Relaxed structures: Hg2AsCl

In Hg2AsCl, every Cl atom was replaced by F, Br or I. Each began in the structure of Hg2AsCl, and the atoms and the lattice relaxed within its symmetry.

Hg2AsCl (R3m), unstable to distortion according to a learned potential, relaxed in LDA (VASP):
{"group": "R3m", "cell": {"a": 4.392, "c": 20.499}, "sites": [["As", "3a", 0, 0, 0.1359], ["Cl", "3a", 0, 0, 0.6223], ["Hg", "3a", 0, 0, 0.0132], ["Hg", "3a", 0, 0, 0.4786]]}

Hg2AsF (R3m), unstable to distortion according to a learned potential, relaxed in LDA (VASP):
{"group": "R3m", "cell": {"a": 4.462, "c": 13.6}, "sites": [["As", "3a", 0, 0, 0.1308], ["F", "3a", 0, 0, 0.6771], ["Hg", "3a", 0, 0, 0.4979], ["Hg", "3a", 0, 0, 0.9443]]}

Hg2AsBr (R3m), unstable to distortion according to a learned potential, relaxed in LDA (VASP):
{"group": "R3m", "cell": {"a": 4.416, "c": 21.306}, "sites": [["As", "3a", 0, 0, 0.8646], ["Br", "3a", 0, 0, 0.3789], ["Hg", "3a", 0, 0, 0.524], ["Hg", "3a", 0, 0, 0.9826]]}

Hg2AsI (R3m), relaxed in LDA (VASP):
{"group": "R3m", "cell": {"a": 4.452, "c": 22.375}, "sites": [["As", "3a", 0, 0, 0.1346], ["Hg", "3a", 0, 0, 0.0222], ["Hg", "3a", 0, 0, 0.4732], ["I", "3a", 0, 0, 0.62]]}

Hg2AsBr (R3m), held on the lattice of Hg2AsCl, relaxed in LDA (VASP):
{"group": "R3m", "cell": {"a": 4.392, "c": 20.504}, "sites": [["As", "3a", 0, 0, 0.1386], ["Br", "3a", 0, 0, 0.6207], ["Hg", "3a", 0, 0, 0.0166], ["Hg", "3a", 0, 0, 0.4741]]}
